Computed properties of YIn2Ga2P5 (Immm)

YIn2Ga2P5 was modelled from ScIn2Ga2N5 (Immm; itself made from InN by substitution) by replacing Sc by Y, then replacing N by P.

We optimised the atoms and lattice with plane-wave r2SCAN in VASP, keeping the symmetry. For comparison we relaxed it with PBEsol (VASP) and the machine-learned potential MACE-MPA-0.

Computing times, on virtual CPUs of a shared Intel Xeon server
Method | k-points | One run
r2SCAN (VASP) | 9×9×9 | 3 min on 12 CPUs
PBEsol (VASP) | 9×9×9 | 2.3 min on 8 CPUs
HSE06 (VASP) | 5×5×5 | 63 min on 16 CPUs
MACE-MPA-0 | n/a | under 1 s on 1 CPU
One run is the wall time to compute the 10-atom cell from scratch, at fixed geometry with those k-points, plus any analysis of its bands, orbitals and charges, which differs between methods.

A machine-learned potential finds that this structure, once disturbed, distorts and gains at least 75 meV per atom. The formation energy's elemental references include orthorhombic P. The density of states is a broadened average over interpolated bands, and can be 20% or more from the value at the Fermi level itself.

The crystal is orthorhombic (Immm). Its primitive cell in fractional coordinates:
a, b, c = 3.765, 5.523, 10.071 Å; α, β, γ = 105.91°, 100.77°, 90°
P 0 0.5 0
P 0.3878 0.8878 0.7755
P 0.7931 0.2931 0.5862
P 0.2069 0.7069 0.4138
P 0.6122 0.1122 0.2245
Y 0 0 0
Ga 0.7981 0.7981 0.5963
Ga 0.2019 0.2019 0.4037
In 0.3965 0.3965 0.7929
In 0.6035 0.6035 0.2071

At 0 K, MACE-MPA-0 finds it unstable, with imaginary vibration at the zone centre (down to 129i cm⁻¹).

Property | Method and value
Formation energy (eV/atom) | r2SCAN gives −0.323, PBEsol gives −0.268, MACE-MPA-0 gives −0.261
Volume per atom (Å³) | r2SCAN gives 19.75, PBEsol gives 19.33, MACE-MPA-0 gives 19.82
Density of states at E_F (states/eV per atom) | r2SCAN gives 0.44, PBEsol gives 0.48

It has no band gap in r2SCAN, and the states at the Fermi level are mainly P p.